Relaxed structures: BaB2TiO6

In BaB2TiO6, one Ti atom in 4 was replaced by V or Sb. All runs used one cell of 40 atoms, in which the atoms and the lattice relaxed.

V substituting for Ti in BaB2TiO6 (R-3), 1 in 4, spin-polarized, relaxed in PBEsol (VASP):
{"group": "R-3", "cell": {"a": 10.075, "c": 16.263}, "sites": [["B", "6c", 0, 0, 0.2651], ["B", "18f", 0.0013, 0.5012, 0.7334], ["Ba", "3b", 0, 0, 0.5], ["Ba", "9d", 0, 0.5, 0.5], ["O", "18f", 0.0114, 0.2345, 0.5955], ["O", "18f", 0.0124, 0.7334, 0.5969], ["O", "18f", 0.0566, 0.1555, 0.2623], ["O", "18f", 0.0659, 0.8894, 0.069], ["Ti", "9e", 0, 0.5, 0], ["V", "3a", 0, 0, 0]]}

Sb substituting for Ti in BaB2TiO6 (R-3), 1 in 4, spin-polarized, relaxed in PBEsol (VASP):
{"group": "R-3", "cell": {"a": 10.106, "c": 16.781}, "sites": [["B", "6c", 0, 0, 0.2683], ["B", "18f", 0.0051, 0.5029, 0.2653], ["Ba", "3b", 0, 0, 0.5], ["Ba", "9d", 0, 0.5, 0.5], ["O", "18f", 0.0109, 0.224, 0.5981], ["O", "18f", 0.0111, 0.7278, 0.5984], ["O", "18f", 0.0493, 0.1544, 0.2654], ["O", "18f", 0.0626, 0.8779, 0.0772], ["Sb", "3a", 0, 0, 0], ["Ti", "9e", 0, 0.5, 0]]}
